Relaxed structures: PtAgCuAl

A uniaxial stress strained PtAgCuAl along [001]. Positive strain is tensile. Indices refer to the conventional cell of the ordered crystal (Pmmm). On the tetragonal axes of the simpler crystal in which Al and Cu aren't told apart, [001] is of the type <100>. The atoms and the rest of the lattice relaxed, so that the only stress is the imposed one.

PtAgCuAl (Pmmm), unstable to distortion according to a learned potential, relaxed in PBE (VASP):
{"group": "Pmmm", "cell": {"a": 3.634, "b": 3.9, "c": 4.179}, "sites": [["Ag", "1d", 0.5, 0, 0.5], ["Al", "1a", 0, 0, 0], ["Cu", "1g", 0, 0.5, 0.5], ["Pt", "1f", 0.5, 0.5, 0]]}

PtAgCuAl (Pmmm), +1.2% uniaxial strain along [001], relaxed in PBE (VASP):
{"group": "Pmmm", "cell": {"a": 3.618, "b": 3.889, "c": 4.229}, "sites": [["Ag", "1d", 0.5, 0, 0.5], ["Al", "1a", 0, 0, 0], ["Cu", "1g", 0, 0.5, 0.5], ["Pt", "1f", 0.5, 0.5, 0]]}

PtAgCuAl (Pmmm), +2.4% uniaxial strain along [001], relaxed in PBE (VASP):
{"group": "Pmmm", "cell": {"a": 3.596, "b": 3.884, "c": 4.279}, "sites": [["Ag", "1d", 0.5, 0, 0.5], ["Al", "1a", 0, 0, 0], ["Cu", "1g", 0, 0.5, 0.5], ["Pt", "1f", 0.5, 0.5, 0]]}

PtAgCuAl (Pmmm), +3.6% uniaxial strain along [001], relaxed in PBE (VASP):
{"group": "Pmmm", "cell": {"a": 3.544, "b": 3.91, "c": 4.329}, "sites": [["Ag", "1d", 0.5, 0, 0.5], ["Al", "1a", 0, 0, 0], ["Cu", "1g", 0, 0.5, 0.5], ["Pt", "1f", 0.5, 0.5, 0]]}

PtAgCuAl (Pmmm), +3.6% uniaxial strain along [001], other dimensions held, relaxed in PBE (VASP):
{"group": "Pmmm", "cell": {"a": 3.634, "b": 3.9, "c": 4.329}, "sites": [["Ag", "1d", 0.5, 0, 0.5], ["Al", "1a", 0, 0, 0], ["Cu", "1g", 0, 0.5, 0.5], ["Pt", "1f", 0.5, 0.5, 0]]}
